Computed properties of Hf3Zr3CoAl2 (P-62m)

This crystal was derived from Zr6CoIn2 (P-62m) by replacing 50% of the Zr by Hf in an ordered pattern, then replacing In by Al.

r2SCAN: meta-GGA DFT (VASP), gave the structure
PBEsol: plane-wave DFT (VASP), relaxed for itself
mBEEF: meta-GGA DFT (VASP), relaxed for itself
WC: plane-wave DFT with the Wu-Cohen GGA (ABINIT), at the r2SCAN geometry

Computing times, on virtual CPUs of a shared AMD EPYC server
Method | k-points | One run
r2SCAN (VASP) | 5×5×10 | not given
PBEsol (VASP) | 5×5×10 | not given
WC (ABINIT) | 5×5×10 | 13 min on 8 CPUs
rSCAN (GPAW) | 5×5×10 | not given
mBEEF (VASP) | 5×5×10 | not given
PBEsol+DMFT (w2dynamics) | 10×6×6 | not given
One run is the wall time to compute the 9-atom cell from scratch, at fixed geometry with those k-points, plus any analysis of its bands, orbitals and charges, which differs between methods. DMFT's k-points and times are for primitive cells, which can have fewer atoms, and one run covers its bands and all the iterations of its loop.

The properties listed below are for a state with no moment on Co. Optical values are for the mean permittivity over polarisations, from direct transitions, broadened by 0.1 eV or more, and lack excitons, local fields and phonons. They have a k-mesh of their own (8×8×14), which can leave them a few per cent off. Free electrons have Gaussian fillings of 0.2 eV here, and an assumed damping of 0.1 eV. In tests on known metals, the reflectance of orange or red light was typically 5 points off, but up to 30 in coloured ones such as copper and gold. In tests on known crystals, the index and extinction at 193 nm were typically 0.1 off, and at times 0.6. mBEEF is a meta-GGA that was fitted to molecules, solids and adsorption together. The density of states is a broadened average over interpolated bands, and can be 20% or more from the value at the Fermi level itself.

Property | Method and value
Formation energy (eV/atom) | r2SCAN gives −0.319, PBEsol gives −0.326, mBEEF gives −0.321
Volume per atom (Å³) | r2SCAN gives 19.68, PBEsol gives 19.16, mBEEF gives 19.28
Reflectance at 589 nm (%) | r2SCAN gives 54.4, PBEsol gives 57.6
Refractive index at 589 nm | r2SCAN gives 3.36, PBEsol gives 3.10
Extinction coefficient at 193 nm | r2SCAN gives 2.02, PBEsol gives 2.09
Density of states within 0.4 eV of E_F (states/eV per atom) | r2SCAN gives 0.91, PBEsol gives 0.97, mBEEF gives 0.93, WC gives 0.99

It has no band gap in r2SCAN, and the states at the Fermi level are mainly Hf d and Zr d. Dynamical mean-field theory (PBEsol+DMFT in w2dynamics; U = 7.3 eV and J = 0.88 eV on Co d) describes the paramagnet at 600 K. Such results depend on U and J. The paramagnet is a Fermi liquid. It has a mass enhancement of 1.0 and no large unscreened d moment.

data_Hf3Zr3CoAl2
_symmetry_space_group_name_H-M 'P-62m'
_symmetry_Int_Tables_number 189
_cell_length_a 7.878
_cell_length_b 7.878
_cell_length_c 3.295
_cell_angle_alpha 90
_cell_angle_beta 90
_cell_angle_gamma 120
loop_
_atom_site_label
_atom_site_fract_x
_atom_site_fract_y
_atom_site_fract_z
Co1 0 0 0
Hf1 0 0.3988 0
Zr1 0 0.7488 0.5
Al1 0.3333 0.6667 0.5